Monoclinic Ni5SiAs3 from first principles

The starting structure is that of Li5SiP3 (Cc), with Li replaced by Ni, and P replaced by As.

VASP relaxed the atoms and the lattice in PBE, with PBE PAW potentials (Si, Ni_pv, As), a 520 eV cutoff, Gaussian smearing of 0.1 eV and 5×5×5 k-points along the computed cell's own vectors. The spins are collinear and spin–orbit coupling is left out, so no moment has an orbital part. An atom's moment is the part within a sphere round it, so the atoms' moments needn't add up to the cell's.

Computing times, on virtual CPUs of a shared server
Method | k-points | Work | Runs | Total CPU time
PBE (VASP) | 5×5×5 | 1 cell of 18 atoms, relaxed | 5 | 6.5 h
A total includes any relaxation, mostly from another method's geometry, and further runs for band edges, spin states, other properties or references, whose cells and meshes can differ.

The atoms moved far, or the cell changed much in shape, as it relaxed. So its bonds may not be those of the starting structure. The PBE formation energy is against the pure elements, each relaxed by the same method, and has no fitted corrections. In a test on known compounds, such values lay typically 0.05 eV per atom from measured enthalpies, and over 0.18 in one case of ten. It doesn't show whether the crystal is stable against other compounds.

Property | Method and value
Net spin moment of the 18-atom cell | PBE gives 0.00 μB
Formation energy | PBE gives −0.139 eV/atom
Volume | PBE gives 13.72 Å³ per atom

In PBE the state given has no atom with a moment of 0.1 μB or more, and no gap or one of under 0.1 eV. Its spins started with sizes of 1.5 μB on Ni. The crystal was first relaxed from a start with parallel spins, and two other patterns of signs were then tried at that geometry. Both ended with much the same moments as the first. An order that wasn't tried may lie lower. The relaxation kept the symmetry of the atoms and their starting spins. Any distortions of under 0.02 Å were then averaged out. The crystal started in the space group Cc and ended in C2/c.

The crystal is monoclinic, C2/c (No. 15), with a = 12.733 Å, b = 6.350 Å, c = 6.466 Å, β = 109.2°. These and the sites are of the conventional cell, and the computed one has 18 atoms.

Element | Site | Position | Spin moment in PBE (μB)
Si | 4e | 0, 0.6562, 1/4 | 0.00
Ni | 8f | 0.3520, 0.2627, 0.3535 | 0.00
Ni | 4e | 0, 0.2905, 1/4 | 0.00
Ni | 8f | 0.1575, 0.2170, 0.0431 | 0.00
As | 4a | 0, 0, 0 | 0.00
As | 8f | 0.1879, 0.4425, 0.3648 | 0.00